Relaxed structures: Pd3Sn

In Pd3Sn, one Pd atom in 24 was replaced by Ni, Pt or Au. All runs used one cell of 32 atoms, in which the atoms and the lattice relaxed.

Ni substituting for Pd in Pd3Sn (Pm-3m), 1 in 24, spin-polarized, relaxed in r2SCAN (our DFT code):
{"group": "P4/mmm", "cell": {"a": 7.987, "c": 7.978}, "sites": [["Ni", "1a", 0, 0, 0], ["Pd", "1b", 0, 0, 0.5], ["Pd", "1c", 0.5, 0.5, 0], ["Pd", "1d", 0.5, 0.5, 0.5], ["Pd", "2e", 0, 0.5, 0.5], ["Pd", "2f", 0, 0.5, 0], ["Pd", "8s", 0, 0.2467, 0.2452], ["Pd", "8t", 0.2493, 0.5, 0.2501], ["Sn", "4j", 0.2481, 0.2481, 0], ["Sn", "4k", 0.2496, 0.2496, 0.5]]}

Ni substituting for Pd in Pd3Sn (Pm-3m), 1 in 24, spin-polarized, relaxed in PBEsol (our DFT code):
{"group": "P4/mmm", "cell": {"a": 7.938, "c": 7.906}, "sites": [["Ni", "1a", 0, 0, 0], ["Pd", "1b", 0, 0, 0.5], ["Pd", "1c", 0.5, 0.5, 0], ["Pd", "1d", 0.5, 0.5, 0.5], ["Pd", "2e", 0, 0.5, 0.5], ["Pd", "2f", 0, 0.5, 0], ["Pd", "8s", 0, 0.247, 0.2454], ["Pd", "8t", 0.2494, 0.5, 0.25], ["Sn", "4j", 0.2485, 0.2485, 0], ["Sn", "4k", 0.2495, 0.2495, 0.5]]}

Ni substituting for Pd in Pd3Sn (Pm-3m), 1 in 24, spin-polarized, relaxed in r2SCAN+rVV10 (our DFT code):
{"group": "P4/mmm", "cell": {"a": 7.952, "c": 7.943}, "sites": [["Ni", "1a", 0, 0, 0], ["Pd", "1b", 0, 0, 0.5], ["Pd", "1c", 0.5, 0.5, 0], ["Pd", "1d", 0.5, 0.5, 0.5], ["Pd", "2e", 0, 0.5, 0.5], ["Pd", "2f", 0, 0.5, 0], ["Pd", "8s", 0, 0.2468, 0.2453], ["Pd", "8t", 0.2493, 0.5, 0.25], ["Sn", "4j", 0.2481, 0.2481, 0], ["Sn", "4k", 0.2495, 0.2495, 0.5]]}

Pt substituting for Pd in Pd3Sn (Pm-3m), 1 in 24, relaxed in r2SCAN (our DFT code):
{"group": "P4/mmm", "cell": {"a": 8.0, "c": 8.019}, "sites": [["Pd", "1b", 0, 0, 0.5], ["Pd", "1c", 0.5, 0.5, 0], ["Pd", "1d", 0.5, 0.5, 0.5], ["Pd", "2e", 0, 0.5, 0.5], ["Pd", "2f", 0, 0.5, 0], ["Pd", "8s", 0, 0.2498, 0.2508], ["Pd", "8t", 0.2499, 0.5, 0.2498], ["Pt", "1a", 0, 0, 0], ["Sn", "4j", 0.25, 0.25, 0], ["Sn", "4k", 0.2504, 0.2504, 0.5]]}

Pt substituting for Pd in Pd3Sn (Pm-3m), 1 in 24, relaxed in PBEsol (our DFT code):
{"group": "P4/mmm", "cell": {"a": 7.959, "c": 7.934}, "sites": [["Pd", "1b", 0, 0, 0.5], ["Pd", "1c", 0.5, 0.5, 0], ["Pd", "1d", 0.5, 0.5, 0.5], ["Pd", "2e", 0, 0.5, 0.5], ["Pd", "2f", 0, 0.5, 0], ["Pd", "8s", 0, 0.2499, 0.2503], ["Pd", "8t", 0.25, 0.5, 0.2501], ["Pt", "1a", 0, 0, 0], ["Sn", "4j", 0.2509, 0.2509, 0], ["Sn", "4k", 0.2504, 0.2504, 0.5]]}

Pt substituting for Pd in Pd3Sn (Pm-3m), 1 in 24, relaxed in r2SCAN+rVV10 (our DFT code):
{"group": "P4/mmm", "cell": {"a": 7.967, "c": 7.983}, "sites": [["Pd", "1b", 0, 0, 0.5], ["Pd", "1c", 0.5, 0.5, 0], ["Pd", "1d", 0.5, 0.5, 0.5], ["Pd", "2e", 0, 0.5, 0.5], ["Pd", "2f", 0, 0.5, 0], ["Pd", "8s", 0, 0.2499, 0.2508], ["Pd", "8t", 0.2499, 0.5, 0.2499], ["Pt", "1a", 0, 0, 0], ["Sn", "4j", 0.2501, 0.2501, 0], ["Sn", "4k", 0.2504, 0.2504, 0.5]]}

Pt substituting for Pd in Pd3Sn (Pm-3m), 1 in 24, relaxed in HSE06 (our DFT code):
{"group": "P4/mmm", "cell": {"a": 7.965, "c": 8.069}, "sites": [["Pd", "1b", 0, 0, 0.5], ["Pd", "1c", 0.5, 0.5, 0], ["Pd", "1d", 0.5, 0.5, 0.5], ["Pd", "2e", 0, 0.5, 0.5], ["Pd", "2f", 0, 0.5, 0], ["Pd", "8s", 0, 0.25, 0.2502], ["Pd", "8t", 0.2497, 0.5, 0.2499], ["Pt", "1a", 0, 0, 0], ["Sn", "4j", 0.2502, 0.2502, 0], ["Sn", "4k", 0.2503, 0.2503, 0.5]]}

Au substituting for Pd in Pd3Sn (Pm-3m), 1 in 24, relaxed in r2SCAN (our DFT code):
{"group": "P4/mmm", "cell": {"a": 8.039, "c": 7.975}, "sites": [["Au", "1a", 0, 0, 0], ["Pd", "1b", 0, 0, 0.5], ["Pd", "1c", 0.5, 0.5, 0], ["Pd", "1d", 0.5, 0.5, 0.5], ["Pd", "2e", 0, 0.5, 0.5], ["Pd", "2f", 0, 0.5, 0], ["Pd", "8s", 0, 0.2507, 0.249], ["Pd", "8t", 0.2499, 0.5, 0.2517], ["Sn", "4j", 0.2559, 0.2559, 0], ["Sn", "4k", 0.2492, 0.2492, 0.5]]}

Au substituting for Pd in Pd3Sn (Pm-3m), 1 in 24, relaxed in PBEsol (our DFT code):
{"group": "P4/mmm", "cell": {"a": 7.982, "c": 7.921}, "sites": [["Au", "1a", 0, 0, 0], ["Pd", "1b", 0, 0, 0.5], ["Pd", "1c", 0.5, 0.5, 0], ["Pd", "1d", 0.5, 0.5, 0.5], ["Pd", "2e", 0, 0.5, 0.5], ["Pd", "2f", 0, 0.5, 0], ["Pd", "8s", 0, 0.2507, 0.249], ["Pd", "8t", 0.2499, 0.5, 0.2516], ["Sn", "4j", 0.2557, 0.2557, 0], ["Sn", "4k", 0.2492, 0.2492, 0.5]]}

Au substituting for Pd in Pd3Sn (Pm-3m), 1 in 24, relaxed in vdW-DF3-opt1 (Quantum ESPRESSO):
{"group": "P4/mmm", "cell": {"a": 8.024, "c": 7.962}, "sites": [["Au", "1a", 0, 0, 0], ["Pd", "1b", 0, 0, 0.5], ["Pd", "1c", 0.5, 0.5, 0], ["Pd", "1d", 0.5, 0.5, 0.5], ["Pd", "2e", 0, 0.5, 0.5], ["Pd", "2f", 0, 0.5, 0], ["Pd", "8s", 0, 0.2507, 0.249], ["Pd", "8t", 0.2499, 0.5, 0.2517], ["Sn", "4j", 0.2558, 0.2558, 0], ["Sn", "4k", 0.2492, 0.2492, 0.5]]}

Au substituting for Pd in Pd3Sn (Pm-3m), 1 in 24, relaxed in r2SCAN+rVV10 (our DFT code):
{"group": "P4/mmm", "cell": {"a": 8.003, "c": 7.942}, "sites": [["Au", "1a", 0, 0, 0], ["Pd", "1b", 0, 0, 0.5], ["Pd", "1c", 0.5, 0.5, 0], ["Pd", "1d", 0.5, 0.5, 0.5], ["Pd", "2e", 0, 0.5, 0.5], ["Pd", "2f", 0, 0.5, 0], ["Pd", "8s", 0, 0.2507, 0.2491], ["Pd", "8t", 0.2499, 0.5, 0.2516], ["Sn", "4j", 0.2557, 0.2557, 0], ["Sn", "4k", 0.2492, 0.2492, 0.5]]}
